Crystal record: In4Al2PNSb4 (P-4m2)

This crystal was modelled from In2AlAsSb2 (I-4m2; itself made from InSb by substitution) by replacing As by N, then making a 1 + 1 superlattice of N and P (001) planes (on the ordered crystal's own axes).

We optimised the atoms and lattice with plane-wave PBEsol in Quantum ESPRESSO, keeping the symmetry. We then ran r2SCAN+D3(BJ) (VASP) on the result. For comparison we relaxed it with the machine-learned potential PET-MAD-S 1.6.

Computing times, on virtual CPUs of a shared server
Method | k-points | One run
PBEsol (Quantum ESPRESSO) | 8×8×2 | 4.6 min on 8 CPUs
r2SCAN+D3(BJ) (VASP) | 8×8×2 | not given
PET-MAD-S 1.6 | n/a | under 1 s on 1 CPU
One run is the wall time to compute the 12-atom cell from scratch, at fixed geometry with those k-points, plus any analysis of its bands, orbitals and charges, which differs between methods.

The density of states is a broadened average over interpolated bands, and can be 20% or more from the value at the Fermi level itself. The formation energy's elemental references include orthorhombic P.

Formation energy (eV/atom): PBEsol gives 0.033, PET-MAD-S 1.6 gives −0.097
Volume per atom (Å³): PBEsol gives 27.25, PET-MAD-S 1.6 gives 27.61
Bulk modulus (GPa): PET-MAD-S 1.6 gives 58
Density of states within 0.4 eV of E_F (states/eV per atom): PBEsol gives 0.15, r2SCAN+D3(BJ) gives 0.10

It has no band gap in PBEsol.

At 0 K, local-orbital LDA in the program SIESTA finds no imaginary vibration at the zone centre. In PBEsol it is unstable against its elements.

The crystal is tetragonal (P-4m2). Its primitive cell in extended XYZ format, in Å:
12
Lattice="4.2607 0 0 0 4.2607 0 0 0 18.016" pbc="T T T"
Al 2.13 2.13 17.754
Al 0 0 9.27
P 0 2.13 4.504
N 2.13 0 13.512
In 2.13 2.13 5.938
In 0 0 14.427
In 0 0 3.07
In 2.13 2.13 12.597
Sb 2.13 0 1.297
Sb 0 2.13 10.806
Sb 2.13 0 7.711
Sb 0 2.13 16.218